Ir4NiPd3Si4 (I-42m)

This crystal was derived from PtNiSi (P4/nmm) by replacing 75% of the Ni by Pd in an ordered pattern, then replacing Pt by Ir.

How was it computed?
PBEsol: plane-wave DFT, gave the structure
HSE06: hybrid DFT, relaxed for itself
PET-OMat-S: machine-learned potential, relaxed for itself

Computing times, on virtual CPUs of a shared AMD EPYC server
Method | k-points | One run
PBEsol | 7×7×7 | 74 s on 1 CPU
r2SCAN | 7×7×7 | 64 s on 1 CPU
HSE06 | 7×7×7 | 52 s on 12 CPUs
HSE12 | 7×7×7 | 94 s on 12 CPUs
PET-OMat-S | n/a | under 1 s on 1 CPU
One run is the wall time to compute the 12-atom cell from scratch, at fixed geometry with those k-points, plus any analysis of its bands, orbitals and charges, which differs between methods.

A machine-learned potential finds that this structure, once disturbed, distorts and gains at least 20 meV per atom. The properties listed below are for a state with no moment on Ni. HSE06 tends to make a metal's bands too wide and its moments too large, so a GGA is often nearer to measurement. The density of states is a broadened average over interpolated bands, and can be 20% or more from the value at the Fermi level itself.

Where are the atoms?
data_Ir4NiPd3Si4
_symmetry_space_group_name_H-M 'I-42m'
_symmetry_Int_Tables_number 121
_cell_length_a 5.118
_cell_length_b 5.118
_cell_length_c 12.449
_cell_angle_alpha 90
_cell_angle_beta 90
_cell_angle_gamma 90
loop_
_atom_site_label
_atom_site_fract_x
_atom_site_fract_y
_atom_site_fract_z
Si1 0.2552 0.2552 0.3684
Pd1 0 0.5 0
Pd2 0 0 0
Ni1 0 0 0.5
Ir1 0.291 0.291 0.1845

What does the calculation predict?
Property | PBEsol | HSE06 | PET-OMat-S
Formation energy (eV/atom) | −0.423 | −0.499 | −0.378
Volume per atom (Å³) | 13.59 | 13.67 | 14.06
Bulk modulus (GPa) | 222 | n/a | n/a
Density of states within 0.4 eV of E_F (states/eV per atom) | 0.67 | 0.44 | n/a
Shear modulus (GPa) | 53 | n/a | n/a
Debye temperature from elasticity (K) | 287 | n/a | n/a

It has no band gap in PBEsol. It has none in HSE06 or HSE12 either.

What is known of its stability?
At 0 K, PBEsol finds no imaginary vibration at the zone centre, though PET-OMat-S finds it unstable, with imaginary vibration at the zone centre (down to 57i cm⁻¹).